Relaxed structures: Ni2Co3Ru5

The Co and Ru atoms of Ni2Co3Ru5 were arranged in different patterns on the sites that they share. All patterns used one cell of 10 atoms with 8 of these sites, and the atoms and the lattice relaxed.

Ni2Co3Ru5 (Amm2), Amm2 order with 60% unlike pairs, spin-polarized, relaxed in PBEsol (VASP):
{"group": "Amm2", "cell": {"a": 3.621, "b": 3.628, "c": 18.06}, "sites": [["Co", "2a", 0, 0, 0.1953], ["Co", "2a", 0, 0, 0.5992], ["Co", "2b", 0.5, 0, 0.9014], ["Ni", "2a", 0, 0, 0.0015], ["Ni", "2b", 0.5, 0, 0.5007], ["Ru", "2a", 0, 0, 0.4036], ["Ru", "2a", 0, 0, 0.8006], ["Ru", "2b", 0.5, 0, 0.098], ["Ru", "2b", 0.5, 0, 0.3037], ["Ru", "2b", 0.5, 0, 0.6959]]}

Ni2Co3Ru5 (Amm2), Amm2 order with 50% unlike pairs, spin-polarized, relaxed in PBEsol (VASP):
{"group": "Amm2", "cell": {"a": 3.646, "b": 3.646, "c": 17.819}, "sites": [["Co", "2a", 0, 0, 0.597], ["Co", "2a", 0, 0, 0.7999], ["Co", "2b", 0.5, 0, 0.0961], ["Ni", "2a", 0, 0, 0.002], ["Ni", "2b", 0.5, 0, 0.5033], ["Ru", "2a", 0, 0, 0.1922], ["Ru", "2a", 0, 0, 0.4018], ["Ru", "2b", 0.5, 0, 0.2991], ["Ru", "2b", 0.5, 0, 0.6919], ["Ru", "2b", 0.5, 0, 0.902]]}

Ni2Co3Ru5 (Amm2), Amm2 order with 40% unlike pairs, spin-polarized, relaxed in PBEsol (VASP):
{"group": "Amm2", "cell": {"a": 3.664, "b": 3.663, "c": 17.749}, "sites": [["Co", "2a", 0, 0, 0.5944], ["Co", "2b", 0.5, 0, 0.0939], ["Co", "2b", 0.5, 0, 0.903], ["Ni", "2a", 0, 0, 0.0017], ["Ni", "2b", 0.5, 0, 0.5018], ["Ru", "2a", 0, 0, 0.1901], ["Ru", "2a", 0, 0, 0.4043], ["Ru", "2a", 0, 0, 0.8015], ["Ru", "2b", 0.5, 0, 0.3019], ["Ru", "2b", 0.5, 0, 0.6924]]}

Ni2Co3Ru5 (Amm2), Amm2 order with 30% unlike pairs, spin-polarized, relaxed in PBEsol (VASP):
{"group": "Amm2", "cell": {"a": 3.67, "b": 3.671, "c": 17.748}, "sites": [["Co", "2a", 0, 0, 0.1938], ["Co", "2a", 0, 0, 0.6], ["Co", "2b", 0.5, 0, 0.1001], ["Ni", "2a", 0, 0, 0.0079], ["Ni", "2b", 0.5, 0, 0.5075], ["Ru", "2a", 0, 0, 0.4051], ["Ru", "2a", 0, 0, 0.7999], ["Ru", "2b", 0.5, 0, 0.3003], ["Ru", "2b", 0.5, 0, 0.6936], ["Ru", "2b", 0.5, 0, 0.9066]]}
